Magnetic moments of Ag2InVF7 (Imma)

The starting structure is that of Ag2NiInF7 (Imma), with Ni replaced by V.

Method
VASP relaxed the atoms and the lattice in PBE+U, with PBE PAW potentials (F, V_pv, Ag, In_d), a 520 eV cutoff, Gaussian smearing of 0.05 eV, U = 3.25 eV on V d and 4×4×4 k-points along the computed cell's own vectors. r2SCAN was run once at that geometry, with no U, from the same starting spins. The spins are collinear and spin–orbit coupling is left out, so no moment has an orbital part. An atom's moment is the part within a sphere round it, so the atoms' moments needn't add up to the cell's. In a test, such moments on V to Ni lay typically 0.2 to 0.4 μB from measured ordered moments. In a test, a search of spin orders like the one below ended with antiparallel spins for three in four known antiferromagnets, and with parallel ones for seven in eight ferromagnets.

Computing times, on virtual CPUs of a shared server
Method | k-points | Work | Runs | Total CPU time
PBE+U (VASP) | 4×4×4 | 1 cell of 22 atoms, relaxed | 5 | 8.3 h
r2SCAN (VASP) | 4×4×4 | 1 cell of 22 atoms, fixed geometry | 1 | 3.6 h
A total includes any relaxation, mostly from another method's geometry, and further runs for band edges, spin states, other properties or references, whose cells and meshes can differ.

In a metal, r2SCAN tends to overstate moments. The PBE+U formation energy is against the pure elements, each relaxed by the same method but with no U on V. It includes the fitted corrections of Wang et al. (2021) that the Materials Project uses: −0.462 eV for each F and −1.700 eV for each V. In a test on known compounds, such values lay typically 0.05 eV per atom from measured enthalpies, and over 0.18 in one case of ten. It doesn't show whether the crystal is stable against other compounds.

Results
Net spin moment of the 22-atom cell: PBE+U gives 5.53 μB, r2SCAN gives 5.49 μB
Formation energy: PBE+U gives −2.309 eV/atom
Volume: PBE+U gives 15.55 Å³ per atom

In PBE+U the state given has parallel spins, and no gap or one of under 0.1 eV. Its spins started with sizes of 3 μB on V. The crystal was first relaxed from a start with parallel spins, and one other pattern of signs was then tried at that geometry. The first state is the one given. The other had antiparallel spins that cancel, and lay 85 meV per atom of V above it. An order that wasn't tried may lie lower. The relaxation kept the symmetry of the atoms and their starting spins. Any distortions of under 0.02 Å were then averaged out.

Structure
The crystal is orthorhombic, Imma (No. 74), with a = 7.744 Å, b = 10.983 Å, c = 8.046 Å. These and the sites are of the conventional cell, and the computed one has 22 atoms.

Element | Site | Position | Spin moment in PBE+U (μB) | Spin moment in r2SCAN (μB)
F | 8h | 0, 0.0956, 0.2688 | 0.00 | 0.00
F | 16j | 0.2044, 0.1185, 0.5681 | 0.00 | 0.01
F | 4e | 0, 3/4, 0.1752 | −0.01 | 0.00
V | 4d | 1/4, 1/4, 3/4 | 2.56 | 2.49
Ag | 4a | 0, 0, 0 | 0.00 | 0.00
Ag | 4c | 1/4, 1/4, 1/4 | 0.00 | 0.00
In | 4b | 0, 0, 1/2 | 0.01 | 0.01